Relaxed structures from a DFT study of Br on O's site in Ga2O3 (C2/m)

They can include metastable forms and reference structures, such as a clean host or a free molecule. Learned potentials proposed many of the starting structures, and made any amorphous part.

A periodic cell (BrGa32O47, charge +1), relaxed in r2SCAN:
80
Lattice="7.5168 1.5199 -5.6385 -6.1282 7.5993 -0.0024 4.7396 7.5993 5.6432" pbc="T T T"
O 3.427 6.112 -5.268
Ga 1.806 9.12 -4.666
Ga 5.242 3.069 -4.571
Ga 5.33 6.074 -4.603
O 7.145 3.094 -4.308
O 1.026 7.543 -4.31
Ga 8.248 4.537 -3.954
Ga 2.121 6.091 -3.939
O 5.077 7.593 -3.453
O 4.959 1.521 -3.435
O 4.904 4.58 -3.42
Br 2.903 9.116 -2.48
O 2.574 3.013 -2.22
O 2.553 6.029 -2.156
O 8.709 7.63 -2.185
O 2.558 12.183 -2.172
Ga 5.407 4.569 -1.661
Ga -0.682 6.051 -1.659
Ga -0.669 9.11 -1.673
Ga 5.44 7.589 -1.647
Ga 5.442 10.666 -1.644
Ga 5.427 13.703 -1.622
O 0.297 4.519 -1.363
O 0.323 7.58 -1.396
O 6.412 9.126 -1.351
O 0.304 10.65 -1.393
O 6.43 6.071 -1.348
O 6.429 12.185 -1.343
Ga 2.265 1.489 -1.115
Ga 2.196 4.484 -1.032
Ga 8.342 6.122 -1.049
Ga 8.321 9.139 -1.026
Ga 2.148 7.432 -0.869
Ga 2.133 10.794 -0.874
O -2.009 6.079 -0.361
O -2.003 9.101 -0.376
O 4.092 4.536 -0.337
O 4.09 7.554 -0.333
O 10.235 9.129 -0.342
O 4.097 10.682 -0.319
O 4.07 13.68 -0.342
O -4.057 7.598 0.218
O 8.148 7.617 0.347
O 2.028 9.127 0.33
O 2.054 2.995 0.364
O 2.02 5.998 0.411
O 8.14 10.637 0.363
O 2.03 12.209 0.42
Ga -2.134 7.601 1.023
Ga 3.922 9.133 1.037
Ga -2.178 10.639 1.044
Ga 3.93 6.042 1.062
Ga 3.946 12.169 1.089
Ga 3.859 15.175 1.07
O -0.236 7.599 1.34
O -0.282 4.522 1.388
O 5.814 6.082 1.397
O 5.808 9.123 1.383
O -0.262 10.644 1.353
O 5.84 12.181 1.408
Ga 6.804 7.604 1.635
Ga 0.673 6.05 1.706
Ga 0.718 9.127 1.692
Ga 6.802 10.645 1.662
Ga 0.679 12.173 1.7
O 3.585 4.548 2.234
O 3.5 7.6 2.152
O -2.443 9.129 2.188
O 3.562 10.625 2.226
O 3.542 13.667 2.23
O 1.229 15.185 3.367
O 1.179 9.133 3.461
O 1.177 12.158 3.452
Ga 3.96 7.598 3.897
Ga 4.032 10.602 4.007
O 5.031 9.063 4.297
O -1.099 13.729 4.286
Ga 0.864 13.687 4.546
Ga 0.809 10.659 4.619
O 2.68 10.651 5.295

A periodic cell (BrGa32O47, charge +2, atomic moments summing to 0.8 μB), relaxed in r2SCAN:
80
Lattice="7.5168 1.5199 -5.6385 -6.1282 7.5993 -0.0024 4.7396 7.5993 5.6432" pbc="T T T"
O 3.42 6.132 -5.272
Ga 1.604 9.14 -5.176
Ga 5.324 6.082 -4.59
Ga 5.227 3.09 -4.508
O 7.141 3.048 -4.267
O 1.029 7.623 -4.264
Ga 8.226 4.512 -3.939
Ga 2.103 6.135 -3.946
O 4.913 1.532 -3.398
O 4.892 4.605 -3.391
O 5.021 7.617 -3.429
Br 2.781 9.126 -2.627
O 2.537 3.002 -2.205
O 2.52 6.03 -2.16
O 8.753 7.65 -2.163
O 2.559 12.196 -2.158
Ga 5.422 4.585 -1.64
Ga -0.664 6.036 -1.627
Ga 5.45 7.6 -1.64
Ga -0.665 9.118 -1.649
Ga 5.453 10.674 -1.621
Ga 5.424 13.713 -1.597
O 0.311 7.583 -1.359
O 0.303 10.662 -1.373
O 0.283 4.488 -1.335
O 6.439 6.091 -1.319
O 6.413 9.134 -1.325
O 6.435 12.192 -1.341
Ga 2.295 1.485 -1.101
Ga 2.184 4.488 -1.03
Ga 8.356 6.125 -1.026
Ga 8.302 9.142 -0.995
Ga 2.15 7.448 -0.891
Ga 2.144 10.792 -0.888
O 4.078 7.579 -0.367
O 4.084 4.532 -0.334
O -1.998 6.074 -0.33
O -1.993 9.112 -0.336
O 10.3 9.128 -0.296
O 4.087 10.668 -0.328
O 4.08 13.684 -0.303
O -4.07 7.596 0.201
O 2.014 9.138 0.308
O 2.039 2.978 0.376
O 2.013 5.991 0.39
O 8.159 7.629 0.365
O 8.144 10.634 0.379
O 2.032 12.204 0.432
Ga 3.921 6.021 1.019
Ga -2.162 7.599 1.017
Ga 3.92 9.145 0.988
Ga -2.2 10.636 1.064
Ga 3.941 12.169 1.116
Ga 3.848 15.171 1.137
O -0.293 4.529 1.435
O 5.793 6.088 1.424
O -0.255 7.59 1.391
O 5.792 9.119 1.408
O -0.284 10.622 1.387
O 5.84 12.197 1.404
Ga 6.802 7.605 1.641
Ga 0.694 6.05 1.721
Ga 0.729 9.113 1.698
Ga 6.785 10.651 1.67
Ga 0.656 12.166 1.699
O 3.423 7.596 2.055
O -2.503 9.103 2.223
O 3.578 10.603 2.239
O 3.596 4.56 2.255
O 3.544 13.659 2.267
O 1.236 15.183 3.372
O 1.221 9.116 3.475
O 1.153 12.162 3.456
Ga 3.799 7.582 3.771
Ga 4.025 10.57 4.028
O 4.97 8.964 4.363
O -1.162 13.808 4.359
Ga 0.89 13.686 4.55
Ga 0.816 10.658 4.63
O 2.678 10.648 5.323

A periodic cell (BrGa32O47, charge +1), relaxed in r2SCAN:
80
Lattice="7.5168 1.5199 -5.6385 -6.1282 7.5993 -0.0024 4.7396 7.5993 5.6432" pbc="T T T"
O 3.446 6.074 -5.33
Ga 5.246 3.119 -4.659
Ga 5.339 6.092 -4.611
O 7.095 3.111 -4.278
O 0.964 7.506 -4.264
Ga 8.231 4.52 -4.008
Ga 2.132 6.115 -3.998
O 4.887 4.598 -3.454
O 5.2 1.514 -3.396
O 5.094 7.581 -3.414
Ga 1.125 9.112 -3.379
O 2.649 3.087 -2.26
O 2.584 6.121 -2.214
O 8.711 7.573 -2.208
O 2.584 12.108 -2.239
O 2.469 9.115 -2.138
Ga 5.419 4.549 -1.702
Ga -0.68 6.083 -1.708
Ga 5.473 7.574 -1.626
Ga 5.467 10.637 -1.624
Ga -0.794 9.118 -1.52
O 0.328 4.574 -1.415
O 6.448 6.038 -1.367
O 0.303 7.63 -1.433
O 6.458 9.107 -1.371
O 0.297 10.608 -1.447
O 6.444 12.171 -1.368
Ga 2.189 1.631 -1.162
Ga 2.239 4.597 -1.063
Ga 8.345 6.032 -1.103
Ga 8.355 9.1 -1.067
Ga 2.237 7.593 -0.987
Ga 2.237 10.642 -1
O 4.117 4.555 -0.363
O -2.009 6.1 -0.384
O 10.22 9.111 -0.355
O 4.077 13.643 -0.391
O 4.126 7.606 -0.342
O -2.097 9.106 -0.301
O 4.122 10.63 -0.347
O 2.043 3.072 0.315
O 2.07 6.084 0.338
O 8.159 7.609 0.349
O 2.048 12.144 0.31
O 2.069 9.126 0.386
O 8.162 10.62 0.351
Br -4.378 7.586 0.64
Ga 3.947 6.084 1.049
Ga 3.936 12.152 1.039
Ga 3.858 15.107 0.974
Ga -2.009 7.589 1.149
Ga 3.938 9.12 1.07
Ga -2.209 10.652 1.064
O -0.265 4.54 1.346
O -0.162 7.597 1.33
O -0.276 10.629 1.31
O 5.848 6.083 1.372
O 5.841 9.139 1.382
O 5.84 12.196 1.371
Ga 6.822 7.611 1.647
Ga 6.812 10.676 1.634
Ga 0.708 12.153 1.594
Ga 0.756 6.034 1.658
Ga 0.757 9.148 1.691
O 3.558 4.562 2.192
O 3.573 7.595 2.209
O -2.428 9.131 2.232
O 3.56 10.652 2.19
O 3.472 13.646 2.194
O 1.21 12.107 3.359
O 1.21 15.235 3.416
O 1.195 9.12 3.454
Ga 4.053 7.599 3.986
Ga 4.026 10.676 3.957
Ga -2.085 12.154 3.96
O 5.029 9.157 4.2
O -1.067 13.663 4.192
Ga 0.874 13.597 4.444
Ga 0.816 10.642 4.578
O 2.695 10.674 5.258

A periodic cell (BrGa32O47, charge +1), relaxed in r2SCAN:
80
Lattice="7.5168 1.5199 -5.6385 -6.1282 7.5993 -0.0024 4.7396 7.5993 5.6432" pbc="T T T"
O 3.418 6.024 -5.337
Ga 5.335 6.02 -4.675
Ga 5.369 3.047 -4.588
O 7.268 3.041 -4.197
O 1.146 7.589 -4.205
Ga 8.292 4.549 -3.963
Ga 2.168 6.08 -3.959
Ga 2.15 9.117 -3.941
O 4.838 7.525 -3.569
O 4.969 1.511 -3.465
O 4.937 4.542 -3.451
O 2.637 3.066 -2.218
O 2.768 6.147 -2.18
O 8.754 7.565 -2.208
O 2.725 12.109 -2.176
O 2.618 9.122 -2.146
Ga 4.937 7.179 -1.803
Ga 4.923 11.027 -1.808
Ga 5.429 4.454 -1.687
Ga -0.696 6.065 -1.677
Ga -0.722 9.07 -1.701
O 0.347 4.586 -1.4
O 6.365 6.016 -1.442
O 0.301 7.577 -1.395
Br 6.275 9.105 -1.406
O 0.295 10.571 -1.379
O 6.322 12.185 -1.418
Ga 2.246 1.534 -1.071
Ga 2.24 4.571 -1.047
Ga 8.306 6.087 -1.023
Ga 2.142 7.621 -0.96
Ga 8.629 9.106 -1.045
Ga 2.137 10.622 -0.957
O 4.117 4.575 -0.356
O -2.018 6.053 -0.379
O -2.018 9.109 -0.377
O 4.007 7.571 -0.263
O 10.371 9.118 -0.321
O 3.999 10.69 -0.26
O 4.108 13.696 -0.334
O 2.051 3.077 0.317
O -4.092 7.589 0.32
O 8.214 7.614 0.341
O 8.211 10.62 0.337
O 1.982 12.198 0.343
O 2.005 6.067 0.362
O 2.002 9.119 0.403
Ga -2.225 7.585 1.01
Ga -2.194 10.675 0.978
Ga 3.9 6.095 1.098
Ga 3.914 9.137 1.107
Ga 3.926 12.184 1.084
Ga 3.987 15.18 1.066
O -0.287 4.518 1.405
O 5.823 6.113 1.378
O -0.326 7.582 1.359
O -0.315 10.639 1.373
O 5.862 12.182 1.42
O 5.823 9.136 1.469
Ga 6.862 7.616 1.644
Ga 0.674 6.058 1.674
Ga 0.652 9.112 1.692
Ga 6.867 10.651 1.654
Ga 0.666 12.176 1.669
O -2.699 9.161 2.071
O 3.56 4.568 2.21
O 3.558 10.669 2.232
O 3.544 13.687 2.211
O 3.547 7.619 2.256
O 1.22 9.119 3.435
O 1.154 12.13 3.43
O 1.211 15.201 3.419
Ga 4.163 7.652 3.976
Ga 4.07 10.668 3.988
Ga -2.083 12.257 3.986
O 5.093 9.177 4.298
O -1.041 13.712 4.27
Ga 0.758 10.613 4.584
Ga 0.852 13.669 4.574
O 2.731 10.616 5.277

A periodic cell (BrGa32O47, charge -1), relaxed in r2SCAN:
80
Lattice="7.5168 1.5199 -5.6385 -6.1282 7.5993 -0.0024 4.7396 7.5993 5.6432" pbc="T T T"
Ga 5.3 6.032 -4.679
Ga 5.368 3.064 -4.585
O 1.149 7.632 -4.216
O 7.257 3.091 -4.144
Ga 2.144 6.102 -3.961
Ga 2.147 9.17 -3.931
Ga 8.184 4.657 -3.724
O 4.743 7.546 -3.617
O 4.917 4.532 -3.508
O 4.959 1.538 -3.444
O 2.575 3.062 -2.179
O 7.245 5.565 -2.176
O 2.612 6.173 -2.161
O 8.923 7.64 -2.223
O 3.181 11.876 -2.155
O 2.568 9.13 -2.131
Ga 4.672 6.92 -1.848
Ga 4.894 10.947 -1.808
Ga 5.537 4.797 -1.715
Ga -0.682 6.117 -1.658
Ga -0.726 9.234 -1.674
O 0.36 4.617 -1.516
O 0.244 7.673 -1.387
Br 6.218 8.886 -1.438
O 0.276 10.739 -1.356
O 6.322 12.112 -1.419
Ga 2.2 1.545 -1.027
Ga 2.21 4.556 -0.965
Ga 8.562 6.075 -1.029
Ga 8.58 9.119 -1.032
Ga 2.067 7.659 -0.904
Ga 2.155 10.648 -0.947
O -2.064 6.08 -0.433
O -2.057 9.119 -0.403
O 4.052 4.519 -0.287
O 10.347 9.146 -0.3
O 4.207 13.705 -0.294
O 3.902 7.629 -0.242
O 4.059 10.616 -0.173
O -4.125 7.621 0.308
O 8.251 7.588 0.346
O 8.186 10.603 0.335
O 8.115 13.631 0.276
O 1.967 3.064 0.428
O 1.965 6.079 0.391
O 1.936 9.167 0.426
O 2.059 12.2 0.358
Ga -2.231 7.561 0.981
Ga -2.248 10.674 1.001
O -0.296 4.578 1.066
Ga 3.878 6.088 1.06
Ga 3.903 9.128 1.113
Ga 3.965 12.142 1.13
Ga 3.994 15.206 1.106
O 5.851 6.107 1.226
O -0.329 7.548 1.342
O -0.333 10.651 1.372
O 5.887 12.178 1.393
O 5.837 9.137 1.464
Ga 6.853 7.612 1.613
Ga 0.669 12.167 1.614
Ga 0.636 6.023 1.729
Ga 0.581 9.104 1.7
Ga 6.875 10.646 1.681
O -2.512 9.097 2.055
O 3.59 4.599 2.236
O 3.577 13.69 2.215
O 3.592 7.615 2.254
O 3.551 10.652 2.276
O 1.186 9.111 3.431
O 1.095 12.142 3.396
O 1.151 15.208 3.4
Ga 4.125 7.643 3.988
Ga 4.075 10.694 4.029
Ga -2.019 12.205 3.98
O 5.051 9.172 4.319
O -1.053 13.714 4.266
Ga 0.737 10.609 4.571
Ga 0.831 13.682 4.55
O 2.676 10.627 5.233

A periodic cell (BrGa32O47, charge +3), relaxed in r2SCAN:
80
Lattice="7.5168 1.5199 -5.6385 -6.1282 7.5993 -0.0024 4.7396 7.5993 5.6432" pbc="T T T"
O 3.43 6.037 -5.317
Ga 5.354 6.022 -4.67
Ga 5.385 3.052 -4.572
O 7.284 3.046 -4.224
O 1.135 7.585 -4.139
Ga 8.304 4.547 -3.954
Ga 2.174 6.084 -3.949
Ga 2.143 9.118 -3.922
O 4.968 1.509 -3.457
O 4.873 7.535 -3.54
O 4.938 4.545 -3.434
O 2.63 3.055 -2.231
O 2.806 6.16 -2.166
O 8.742 7.57 -2.18
O 2.774 12.087 -2.166
O 2.606 9.117 -2.124
Ga 4.816 7.045 -1.81
Ga 4.79 11.156 -1.819
Ga 5.444 4.429 -1.668
Ga -0.698 6.059 -1.668
Ga -0.732 9.057 -1.693
O 0.359 4.592 -1.391
O 6.351 6.011 -1.428
Br 6.23 9.104 -1.358
O 0.302 10.549 -1.387
O 6.302 12.177 -1.4
O 0.268 7.571 -1.275
Ga 2.247 1.536 -1.05
Ga 2.241 4.567 -1.038
Ga 8.304 6.079 -1.007
Ga 8.656 9.108 -1.011
Ga 2.125 7.623 -0.942
Ga 2.12 10.61 -0.927
O 4.111 4.574 -0.352
O -2.019 6.067 -0.361
O -2.018 9.1 -0.36
O 10.392 9.122 -0.297
O 4.108 13.692 -0.321
O 4.007 7.58 -0.249
O 3.996 10.668 -0.244
O 2.063 3.065 0.324
O -4.105 7.594 0.33
O 8.217 7.621 0.337
O 8.221 10.62 0.336
O 1.987 12.192 0.347
O 2.01 6.075 0.383
O 1.975 9.105 0.428
Ga -2.248 7.585 1.003
Ga -2.184 10.674 0.986
Ga 3.907 6.089 1.119
Ga 3.862 9.132 1.108
Ga 3.929 12.189 1.095
Ga 3.993 15.176 1.075
O 5.878 9.139 1.162
O -0.273 4.513 1.417
O 5.824 6.111 1.392
O -0.311 10.649 1.369
O 5.863 12.189 1.43
O -0.379 7.576 1.59
Ga 6.884 7.591 1.643
Ga 6.891 10.681 1.646
Ga 0.688 6.042 1.694
Ga 0.641 9.13 1.719
Ga 0.674 12.178 1.678
O -2.663 9.149 2.096
O 3.556 4.566 2.232
O 3.581 10.659 2.24
O 3.533 13.69 2.224
O 3.583 7.627 2.267
O 1.156 12.127 3.443
O 1.197 15.219 3.412
O 1.2 9.114 3.464
Ga 4.171 7.654 4.004
Ga 4.077 10.677 4.01
Ga -2.066 12.272 4.008
O 5.124 9.185 4.188
O -1.033 13.72 4.316
Ga 0.756 10.623 4.603
Ga 0.857 13.672 4.582
O 2.737 10.618 5.29

A periodic cell (BrGa32O47, charge +2, atomic moments summing to 0.9 μB), relaxed in r2SCAN:
80
Lattice="7.5168 1.5199 -5.6385 -6.1282 7.5993 -0.0024 4.7396 7.5993 5.6432" pbc="T T T"
O 3.425 6.026 -5.324
Ga 5.346 6.021 -4.665
Ga 5.378 3.05 -4.571
O 7.284 3.043 -4.222
O 1.141 7.584 -4.151
Ga 8.303 4.546 -3.954
Ga 2.177 6.084 -3.951
Ga 2.146 9.115 -3.923
O 4.857 7.532 -3.552
O 4.971 1.509 -3.455
O 4.939 4.544 -3.435
O 2.632 3.057 -2.219
O 2.802 6.158 -2.167
O 8.747 7.57 -2.183
O 2.769 12.089 -2.167
O 2.606 9.119 -2.125
Ga 4.845 7.091 -1.811
Ga 4.805 11.133 -1.82
Ga 5.441 4.444 -1.67
Ga -0.697 6.063 -1.668
Ga -0.728 9.063 -1.694
O 0.354 4.592 -1.389
O 6.355 6.021 -1.43
O 0.301 10.561 -1.389
O 6.301 12.174 -1.407
O 0.275 7.574 -1.299
Br 6.232 9.112 -1.344
Ga 2.249 1.534 -1.052
Ga 2.242 4.567 -1.038
Ga 8.305 6.087 -1.009
Ga 8.645 9.106 -1.018
Ga 2.129 7.621 -0.943
Ga 2.122 10.612 -0.926
O -2.019 6.062 -0.364
O -2.016 9.102 -0.362
O 4.115 4.575 -0.349
O 10.385 9.122 -0.302
O 4.11 13.691 -0.323
O 4.004 7.577 -0.249
O 3.992 10.674 -0.243
O 2.059 3.069 0.323
O -4.1 7.594 0.329
O 8.22 7.616 0.345
O 8.22 10.618 0.344
O 1.983 12.198 0.346
O 2.005 6.071 0.379
O 1.979 9.108 0.425
Ga -2.24 7.583 1.01
Ga -2.186 10.673 0.988
Ga 3.903 6.091 1.115
Ga 3.871 9.131 1.115
Ga 3.931 12.186 1.095
Ga 3.994 15.178 1.075
O 5.868 9.136 1.25
O -0.276 4.512 1.422
O 5.825 6.11 1.393
O -0.309 10.643 1.367
O 5.867 12.187 1.436
O -0.366 7.574 1.535
Ga 0.685 6.046 1.695
Ga 6.885 7.59 1.651
Ga 0.641 9.12 1.72
Ga 6.891 10.676 1.658
Ga 0.671 12.175 1.68
O -2.674 9.152 2.089
O 3.56 4.565 2.226
O 3.579 10.662 2.238
O 3.538 13.688 2.223
O 3.575 7.623 2.267
O 1.151 12.126 3.443
O 1.201 15.212 3.421
O 1.206 9.113 3.46
Ga 4.166 7.653 3.999
Ga 4.072 10.676 4.004
Ga -2.068 12.267 4.001
O 5.119 9.183 4.2
O -1.037 13.719 4.309
Ga 0.752 10.615 4.599
Ga 0.854 13.668 4.582
O 2.739 10.617 5.291

A periodic cell (BrGa64O95, charge +1), relaxed in r2SCAN:
160
Lattice="0 -12.1589 0 10.8679 0 5.6456 -2.7772 -6.0795 11.2817" pbc="T T T"
Ga 0.425 -12.157 0.985
O -0.286 -7.608 1.375
O -0.286 -4.547 1.375
Ga 0.695 -6.077 1.648
Ga 0.726 -9.12 1.679
Ga 0.726 -3.033 1.679
O 3.678 -10.627 2.176
O 3.568 -7.605 2.201
O 3.568 -4.556 2.201
O 3.678 -1.533 2.177
Br 1.499 -12.16 3.145
O 1.201 -6.081 3.411
O 1.161 -9.097 3.465
O 1.161 -3.065 3.465
Ga 4.052 -10.623 3.983
Ga 4.047 -7.595 3.974
Ga 4.045 -4.568 3.974
Ga 4.052 -1.538 3.984
O 5.022 -12.16 4.282
O 5.047 -9.11 4.269
O 5.048 -6.08 4.255
O 5.047 -3.052 4.269
Ga 6.934 -12.158 4.585
Ga 6.953 -9.106 4.574
Ga 0.831 -7.562 4.586
Ga 6.958 -6.079 4.583
Ga 0.831 -4.601 4.586
Ga 6.953 -3.053 4.574
Ga 0.752 -13.831 4.765
Ga 0.747 -10.491 4.766
O 2.704 -13.719 5.313
O 8.855 -12.157 5.282
O 2.705 -10.602 5.315
O 8.822 -9.113 5.274
O 2.714 -7.598 5.287
O 8.85 -6.079 5.281
O 2.713 -4.563 5.288
O 8.822 -3.046 5.274
O 0.637 -12.158 5.982
O 6.76 -10.645 5.982
O 0.642 -9.063 6.05
O 6.79 -7.594 5.978
O 0.662 -6.081 5.972
O 6.79 -4.564 5.978
O 0.641 -3.098 6.05
O 6.761 -1.513 5.983
Ga 2.542 -12.158 6.697
Ga 8.594 -10.611 6.687
Ga 2.573 -9.101 6.715
Ga 8.674 -7.595 6.671
Ga 2.562 -6.081 6.684
Ga 8.675 -4.565 6.672
Ga 2.571 -3.059 6.715
Ga 8.594 -1.549 6.687
O -1.67 -13.679 6.998
O 4.44 -12.157 7.019
O -1.671 -10.641 6.998
O 10.499 -10.575 6.964
O 4.468 -9.11 7.022
O -1.701 -7.593 7.014
O 4.467 -6.078 7.012
O -1.701 -4.569 7.016
O 4.467 -3.046 7.022
O 10.5 -1.58 6.962
Ga -0.722 -15.212 7.329
Ga 5.439 -13.674 7.307
Ga -0.689 -12.159 7.327
Ga 5.439 -10.639 7.308
Ga -0.722 -9.109 7.328
Ga 5.474 -7.592 7.298
Ga -0.687 -6.081 7.253
Ga 5.473 -4.563 7.297
O 2.169 -13.681 7.846
O 8.31 -12.16 7.836
O 2.169 -10.638 7.847
O 8.277 -9.1 7.844
O 2.194 -7.59 7.846
O 8.313 -6.08 7.831
O 2.194 -4.571 7.846
O 8.279 -3.06 7.845
O -0.166 -6.084 9.001
O -0.208 -15.193 9.079
O 5.939 -13.673 9.071
O -0.211 -12.162 9.091
O 5.939 -10.646 9.072
O -0.209 -9.132 9.078
O 5.941 -7.603 9.071
O 5.941 -4.556 9.07
Ga 2.655 -13.679 9.62
Ga 8.784 -12.164 9.61
Ga 2.655 -10.647 9.62
Ga 8.772 -9.108 9.607
Ga 2.688 -7.601 9.611
Ga 8.783 -6.084 9.601
Ga 2.688 -4.564 9.61
Ga 8.776 -3.057 9.608
O 3.664 -15.191 9.888
O 9.784 -13.691 9.894
O 3.658 -12.162 9.898
O 9.781 -10.633 9.894
O 3.664 -9.132 9.889
O 9.783 -7.599 9.911
O 3.679 -6.082 9.896
O 9.783 -4.568 9.912
Ga -0.519 -16.731 10.168
Ga 5.569 -15.195 10.223
Ga 5.572 -12.16 10.233
Ga 5.567 -9.125 10.224
Ga -0.521 -7.597 10.17
Ga 5.577 -6.08 10.22
Ga -0.572 -13.684 10.256
Ga -0.572 -10.642 10.255
O 1.344 -16.725 10.904
O 7.457 -15.193 10.924
O 1.319 -13.682 10.926
O 7.464 -12.161 10.925
O 1.318 -10.639 10.927
O 7.455 -9.128 10.925
O 1.344 -7.598 10.904
O 7.455 -6.08 10.91
O -0.704 -6.082 11.492
O -0.73 -15.228 11.642
O 5.408 -13.674 11.627
O -0.737 -12.16 11.634
O 5.407 -10.647 11.627
O -0.731 -9.092 11.641
O 5.398 -7.614 11.614
O 5.399 -4.546 11.614
Ga 1.178 -15.191 12.31
Ga 7.282 -13.679 12.326
Ga 1.153 -12.161 12.335
Ga 7.281 -10.642 12.327
Ga 1.177 -9.128 12.311
Ga 7.271 -7.611 12.293
Ga 1.218 -6.081 12.298
Ga 7.271 -4.549 12.293
O 3.087 -15.189 12.636
O 3.062 -12.16 12.644
O 3.086 -9.129 12.636
O 3.109 -6.079 12.634
Ga 4.079 -16.709 12.936
Ga 4.072 -13.67 12.932
Ga 4.071 -10.649 12.932
Ga 4.079 -7.609 12.935
O 6.863 -6.08 13.422
O 6.94 -15.206 13.489
O 6.938 -12.161 13.485
O 6.939 -9.114 13.489
O 4.537 -16.721 14.716
O 4.547 -13.671 14.703
O 4.546 -10.646 14.703
O 4.536 -7.596 14.716
Ga 7.325 -6.08 15.163
Ga 7.401 -15.219 15.27
Ga 7.406 -12.162 15.258
Ga 7.4 -9.103 15.27
O 8.395 -13.692 15.549
O 8.394 -10.63 15.549
O 8.387 -16.767 15.567
O 8.386 -7.554 15.564

A periodic cell (BrGa64O95, charge +2, atomic moments summing to 0.9 μB), relaxed in r2SCAN:
160
Lattice="0 -12.1589 0 10.8679 0 5.6456 -2.7772 -6.0795 11.2817" pbc="T T T"
Ga 0.233 -12.148 0.489
O -0.283 -7.621 1.379
O -0.284 -4.532 1.378
Ga 0.687 -6.076 1.646
Ga 0.708 -9.157 1.672
Ga 0.708 -2.996 1.669
O 3.627 -10.658 2.199
O 3.561 -7.61 2.2
O 3.559 -4.548 2.2
O 3.63 -1.504 2.196
Br 1.4 -12.157 3.006
O 1.2 -6.079 3.407
O 1.16 -9.102 3.455
O 1.157 -3.056 3.453
Ga 4.056 -10.622 4.004
Ga 4.051 -7.595 3.972
Ga 4.05 -4.563 3.972
Ga 4.055 -1.536 4
O 5.05 -6.079 4.25
O 5.024 -12.159 4.278
O 5.056 -9.114 4.259
O 5.056 -3.043 4.259
Ga 6.915 -12.157 4.61
Ga 6.963 -9.107 4.575
Ga 0.836 -7.564 4.576
Ga 6.961 -6.078 4.58
Ga 0.836 -4.595 4.577
Ga 6.963 -3.048 4.577
Ga 0.758 -13.818 4.743
Ga 0.755 -10.503 4.743
O 2.69 -13.693 5.291
O 8.915 -12.16 5.311
O 2.692 -10.626 5.293
O 8.827 -9.122 5.289
O 2.716 -7.604 5.284
O 8.85 -6.08 5.282
O 2.716 -4.553 5.283
O 8.828 -3.037 5.291
O 0.63 -12.158 5.959
O 6.762 -10.654 5.987
O 0.64 -9.071 6.038
O 6.792 -7.6 5.974
O 0.67 -6.08 5.966
O 6.792 -4.557 5.975
O 0.64 -3.089 6.04
O 6.764 -1.504 5.987
Ga 2.533 -12.155 6.687
Ga 8.579 -10.598 6.732
Ga 2.561 -9.098 6.711
Ga 8.679 -7.591 6.671
Ga 2.561 -6.079 6.682
Ga 8.678 -4.564 6.672
Ga 2.56 -3.06 6.71
Ga 8.584 -1.556 6.731
O -1.68 -13.681 6.995
O 4.432 -12.157 7.01
O -1.68 -10.64 6.992
O 10.494 -10.631 6.992
O 4.459 -9.116 7.009
O -1.712 -7.585 7.03
O 4.465 -6.079 7.007
O -1.713 -4.577 7.033
O 4.459 -3.039 7.009
O 10.502 -1.515 6.988
Ga -0.68 -6.081 7.239
Ga -0.727 -15.214 7.314
Ga 5.431 -13.671 7.313
Ga -0.697 -12.16 7.311
Ga 5.43 -10.642 7.314
Ga -0.728 -9.107 7.312
Ga 5.47 -7.597 7.289
Ga 5.468 -4.559 7.288
O 2.157 -13.678 7.833
O 8.265 -12.158 7.85
O 2.157 -10.637 7.837
O 2.19 -7.59 7.846
O 8.319 -6.078 7.826
O 2.189 -4.569 7.846
O 8.27 -9.087 7.859
O 8.276 -3.067 7.86
O -0.15 -6.085 8.988
O -0.237 -15.204 9.075
O 5.927 -13.668 9.076
O -0.223 -12.163 9.08
O 5.927 -10.648 9.077
O -0.237 -9.122 9.073
O 5.926 -7.608 9.063
O 5.924 -4.548 9.063
Ga 2.634 -13.673 9.611
Ga 8.763 -12.16 9.618
Ga 2.638 -10.648 9.613
Ga 8.78 -9.103 9.617
Ga 2.694 -7.602 9.608
Ga 8.796 -6.079 9.59
Ga 2.695 -4.56 9.607
Ga 8.783 -3.054 9.619
O 3.649 -15.18 9.892
O 9.78 -13.678 9.895
O 3.642 -12.161 9.898
O 9.779 -10.638 9.893
O 3.65 -9.14 9.893
O 9.786 -7.595 9.923
O 3.672 -6.081 9.906
O 9.786 -4.563 9.924
Ga -0.487 -16.74 10.16
Ga 5.553 -15.189 10.219
Ga 5.556 -12.159 10.244
Ga -0.584 -10.642 10.249
Ga 5.554 -9.128 10.22
Ga -0.495 -7.59 10.163
Ga 5.573 -6.078 10.204
Ga -0.584 -13.683 10.251
O 1.355 -16.724 10.917
O 7.451 -15.185 10.923
O 1.302 -13.688 10.923
O 7.447 -12.159 10.936
O 1.303 -10.632 10.924
O 7.451 -9.132 10.922
O 1.353 -7.598 10.915
O 7.451 -6.078 10.882
O -0.714 -6.081 11.471
O -0.743 -15.249 11.632
O 5.392 -13.681 11.638
O -0.748 -12.159 11.629
O 5.393 -10.639 11.638
O -0.744 -9.072 11.63
O 5.386 -7.624 11.6
O 5.384 -4.536 11.6
Ga 7.274 -7.627 12.246
Ga 7.274 -4.536 12.245
Ga 1.153 -15.188 12.309
Ga 7.267 -13.679 12.341
Ga 1.135 -12.158 12.334
Ga 7.267 -10.642 12.339
Ga 1.155 -9.13 12.308
Ga 1.21 -6.082 12.276
O 3.045 -12.156 12.645
O 3.06 -15.208 12.657
O 3.061 -9.107 12.66
O 3.095 -6.079 12.657
Ga 4.088 -16.713 12.943
Ga 4.045 -13.673 12.934
Ga 4.048 -10.639 12.936
Ga 4.09 -7.602 12.944
O 6.798 -6.082 13.327
O 6.952 -15.23 13.499
O 6.931 -12.161 13.494
O 6.95 -9.095 13.498
O 4.571 -16.739 14.725
O 4.545 -13.676 14.7
O 4.546 -10.638 14.702
O 4.575 -7.575 14.726
Ga 7.193 -6.093 15.042
Ga 7.398 -15.241 15.282
Ga 7.405 -12.167 15.263
Ga 7.398 -9.092 15.282
O 8.386 -10.624 15.549
O 8.335 -16.855 15.628
O 8.387 -13.708 15.551
O 8.338 -7.483 15.618
